Crystal record: La3Pt2Cu4 (C2/m)

The starting structure is a calculated one from the Alexandria database (agm005598108).

How was it computed?
We optimised the atoms and lattice with plane-wave r2SCAN in VASP, keeping the symmetry. We then ran the hybrid HSE06 (VASP) on the result. For comparison we relaxed it with PBEsol (VASP) and the machine-learned potential MACE-MPA-0.

Computing times, on virtual CPUs of a shared Intel Xeon server
Method | k-points | One run
r2SCAN (VASP) | 8×8×4 | 9.5 min on 16 CPUs
PBEsol (VASP) | 8×8×4 | 3.1 min on 8 CPUs
HSE06 (VASP) | 8×8×4 | 1.7 h on 16 CPUs
MACE-MPA-0 | n/a | under 1 s on 1 CPU
One run is the wall time to compute the 9-atom cell from scratch, at fixed geometry with those k-points, plus any analysis of its bands, orbitals and charges, which differs between methods. HSE06 (VASP) takes its exact exchange from every second k-point along each axis.

HSE06 tends to make a metal's bands too wide and its moments too large, so a GGA is often nearer to measurement. The density of states is a broadened average over interpolated bands, and can be 20% or more from the value at the Fermi level itself.

Where are the atoms?
data_La3Pt2Cu4
_symmetry_space_group_name_H-M 'C2/m'
_symmetry_Int_Tables_number 12
_cell_length_a 10.986
_cell_length_b 4.283
_cell_length_c 8.537
_cell_angle_alpha 90
_cell_angle_beta 108.01
_cell_angle_gamma 90
loop_
_atom_site_label
_atom_site_fract_x
_atom_site_fract_y
_atom_site_fract_z
Cu1 0.0441 0 0.3875
Cu2 0.7256 0 0.0518
La1 0 0 0
La2 0.3273 0 0.3394
Pt1 0.6114 0 0.2731

What does the calculation predict?
Property | Method and value
Formation energy (eV/atom) | r2SCAN gives −0.628, PBEsol gives −0.527, MACE-MPA-0 gives −0.600
Volume per atom (Å³) | r2SCAN gives 21.22, PBEsol gives 20.44, MACE-MPA-0 gives 21.54
Bulk modulus (GPa) | MACE-MPA-0 gives 74
Density of states at E_F (states/eV per atom) | r2SCAN gives 0.63, HSE06 gives 0.47, PBEsol gives 0.64

It has no band gap in r2SCAN. It has none in HSE06 either. r2SCAN in the program GPAW has no result, as it didn't converge within the allowed steps. WC in the program GPAW has no result, as it didn't converge within the allowed steps.

What is known of its stability?
At 0 K, MACE-MPA-0 finds no imaginary vibration in a supercell of 72 atoms.